Crystal record: AgAu3Bi4O8 (Imm2)

This crystal was derived from AgAlO2 (P63/mmc) by replacing 75% of the Ag by Au in an ordered pattern, then replacing Al by Bi.

We optimised the atoms and lattice with plane-wave r2SCAN in VASP, keeping the symmetry. We then ran the hybrid HSE06 (VASP) on the result. For comparison we relaxed it with PBEsol (VASP).

Computing times, on virtual CPUs of a shared Intel Xeon server
Method | k-points | One run
r2SCAN (VASP) | 7×7×7 | 4 min on 16 CPUs
PBEsol (VASP) | 7×7×7 | 3.5 min on 8 CPUs
mBJ (VASP) | 7×7×7 | 18 min on 2 CPUs
HLE17 (VASP) | 7×7×7 | 18 min on 4 CPUs
HSE06 (VASP) | 4×4×4 | 1.7 h on 16 CPUs
One run is the wall time to compute the 16-atom cell from scratch, at fixed geometry with those k-points, plus any analysis of its bands, orbitals and charges, which differs between methods.

The cell's proportions changed by 36% as it relaxed. Spin-orbit coupling is left out of the properties listed below, though the crystal holds Bi.

The crystal is orthorhombic (Imm2). Its primitive cell in extended XYZ format, in Å:
16
Lattice="-3.5752 0 0 0 6.7426 0 -1.7876 -3.3713 -11.963" pbc="T T T"
O -1.788 -0.736 -11.044
O -3.575 1.808 -10.847
O -3.575 4.937 -0.988
O -1.788 0.735 -0.876
O -3.575 4.937 -4.993
O -1.788 0.735 -5.105
O -1.788 -1.563 -7.098
O -3.575 2.635 -6.901
Bi -1.788 3.343 -11.666
Bi -1.788 3.461 -0.202
Bi -1.788 3.461 -5.779
Bi -3.575 -0.028 -6.278
Au -1.788 -1.199 -9.079
Au -3.575 2.172 -8.866
Au -3.575 5.001 -2.991
Ag -1.788 0.643 -2.991

At 0 K, the machine-learned potential MACE-MPA-0 finds no imaginary vibration in a supercell of 64 atoms.

Method | Band gap (eV) | Formation energy (eV/atom) | Volume per atom (Å³) | Harmonic-mean electron mass (m_e)
r2SCAN | 1.49 | −0.838 | 18.02 | 0.374
HSE06 | 2.17 | n/a | n/a | n/a
PBEsol | 0.97 | −0.790 | 17.61 | 0.329

In r2SCAN the gap is indirect. HLE17 in the program VASP disagrees on the harmonic-mean electron mass, giving 0.526 m_e.